Relaxed structures: CaMnF6

In CaMnF6, every Ca atom was replaced by Mg, Zn or Sr. Each began in the structure of CaMnF6, and the atoms and the lattice relaxed within its symmetry.

CaMnF6 (P312), spin-polarized, relaxed in PBEsol (VASP):
{"group": "P312", "cell": {"a": 5.089, "c": 4.828}, "sites": [["Ca", "1a", 0, 0, 0], ["F", "6l", 0.0451, 0.3764, 0.2812], ["Mn", "1d", "1/3", "2/3", 0.5]]}

CaMnF6 (P312), spin-polarized, relaxed in WC (GPAW):
{"group": "P312", "cell": {"a": 5.084, "c": 4.823}, "sites": [["Ca", "1a", 0, 0, 0], ["F", "6l", 0.0441, 0.3757, 0.2807], ["Mn", "1d", "1/3", "2/3", 0.5]]}

CaMnF6 (P312), spin-polarized, relaxed in SCAN (GPAW):
{"group": "P312", "cell": {"a": 5.044, "c": 4.893}, "sites": [["Ca", "1a", 0, 0, 0], ["F", "6l", 0.0424, 0.3745, 0.2831], ["Mn", "1d", "1/3", "2/3", 0.5]]}

MgMnF6 (P312), spin-polarized, relaxed in PBEsol (VASP):
{"group": "P312", "cell": {"a": 4.769, "c": 4.49}, "sites": [["F", "6l", 0.0296, 0.3533, 0.2639], ["Mg", "1a", 0, 0, 0], ["Mn", "1d", "1/3", "2/3", 0.5]]}

MgMnF6 (P312), spin-polarized, relaxed in WC (GPAW):
{"group": "P312", "cell": {"a": 4.77, "c": 4.493}, "sites": [["F", "6l", 0.0285, 0.3534, 0.2639], ["Mg", "1a", 0, 0, 0], ["Mn", "1d", "1/3", "2/3", 0.5]]}

MgMnF6 (P312), spin-polarized, relaxed in SCAN (GPAW):
{"group": "P312", "cell": {"a": 4.77, "c": 4.46}, "sites": [["F", "6l", 0.0271, 0.3533, 0.2634], ["Mg", "1a", 0, 0, 0], ["Mn", "1d", "1/3", "2/3", 0.5]]}

ZnMnF6 (P312), spin-polarized, relaxed in PBEsol (VASP):
{"group": "P312", "cell": {"a": 4.794, "c": 4.506}, "sites": [["F", "6l", 0.0276, 0.3558, 0.2651], ["Mn", "1d", "1/3", "2/3", 0.5], ["Zn", "1a", 0, 0, 0]]}

ZnMnF6 (P312), spin-polarized, relaxed in WC (GPAW):
{"group": "P312", "cell": {"a": 4.783, "c": 4.497}, "sites": [["F", "6l", 0.0261, 0.3547, 0.2644], ["Mn", "1d", "1/3", "2/3", 0.5], ["Zn", "1a", 0, 0, 0]]}

SrMnF6 (P312), spin-polarized, relaxed in PBEsol (VASP):
{"group": "P312", "cell": {"a": 5.3, "c": 5.013}, "sites": [["F", "6l", 0.0549, 0.3891, 0.2896], ["Mn", "1d", "1/3", "2/3", 0.5], ["Sr", "1a", 0, 0, 0]]}

SrMnF6 (P312), spin-polarized, relaxed in WC (GPAW):
{"group": "P312", "cell": {"a": 5.292, "c": 5.011}, "sites": [["F", "6l", 0.0537, 0.3884, 0.2892], ["Mn", "1d", "1/3", "2/3", 0.5], ["Sr", "1a", 0, 0, 0]]}

SrMnF6 (P312), spin-polarized, relaxed in SCAN (GPAW):
{"group": "P312", "cell": {"a": 5.314, "c": 4.996}, "sites": [["F", "6l", 0.0549, 0.391, 0.2881], ["Mn", "1d", "1/3", "2/3", 0.5], ["Sr", "1a", 0, 0, 0]]}

SrMnF6 (P312), held on the lattice of CaMnF6, spin-polarized, relaxed in PBEsol (VASP):
{"group": "P312", "cell": {"a": 5.089, "c": 4.828}, "sites": [["F", "6l", 0.035, 0.3894, 0.2845], ["Mn", "1d", "1/3", "2/3", 0.5], ["Sr", "1a", 0, 0, 0]]}

SrMnF6 (P312), held on the lattice of CaMnF6, spin-polarized, relaxed in WC (GPAW):
{"group": "P312", "cell": {"a": 5.084, "c": 4.823}, "sites": [["F", "6l", 0.034, 0.3889, 0.284], ["Mn", "1d", "1/3", "2/3", 0.5], ["Sr", "1a", 0, 0, 0]]}

SrMnF6 (P312), held on the lattice of CaMnF6, spin-polarized, relaxed in SCAN (GPAW):
{"group": "P312", "cell": {"a": 5.045, "c": 4.893}, "sites": [["F", "6l", 0.0317, 0.3897, 0.2854], ["Mn", "1d", "1/3", "2/3", 0.5], ["Sr", "1a", 0, 0, 0]]}
